Computed properties of Bi4AsTe4Cl (C2/m)

The starting structure is that of Bi2Te2S (R-3m), with S replaced by equal parts of As and Cl in one ordered arrangement.

Method
The geometry is from PBE+D3(BJ) (VASP, 450 eV cutoff) under symmetry constraints. Values from the machine-learned potential MACE-MPA-0+D3(BJ) follow a separate relaxation.

Computing times, on virtual CPUs of a shared server
Method | k-points | One run
PBE+D3(BJ) (VASP) | 6×4×6 | 2.8 min on 6 CPUs
MACE-MPA-0+D3(BJ) | n/a | under 1 s on 1 CPU
One run is the wall time to compute the 10-atom cell from scratch, at fixed geometry with those k-points, plus any analysis of its bands, orbitals and charges, which differs between methods.

Structure
The crystal is monoclinic (C2/m). Its primitive cell in fractional coordinates:
a, b, c = 4.298, 7.466, 10.109 Å; α, β, γ = 96.66°, 102.27°, 90°
Cl 0.5 0.5 0
As 0 0 0
Te 0.1826 0.3952 0.3652
Te 0.3159 0.1063 0.6319
Te 0.6841 0.8937 0.3681
Te 0.8174 0.6048 0.6348
Bi 0.5905 0.1861 0.1809
Bi 0.9054 0.2886 0.8107
Bi 0.0946 0.7114 0.1893
Bi 0.4095 0.8139 0.8191

Stability
At 0 K, MACE-MPA-0+D3(BJ) finds no imaginary vibration in a supercell of 80 atoms.

Properties
Method | Formation energy (eV/atom) | Volume per atom (Å³) | Bulk modulus (GPa)
PBE+D3(BJ) | −0.255 | 31.47 | n/a
MACE-MPA-0+D3(BJ) | −0.276 | 31.66 | 37

It has no band gap in PBE+D3(BJ).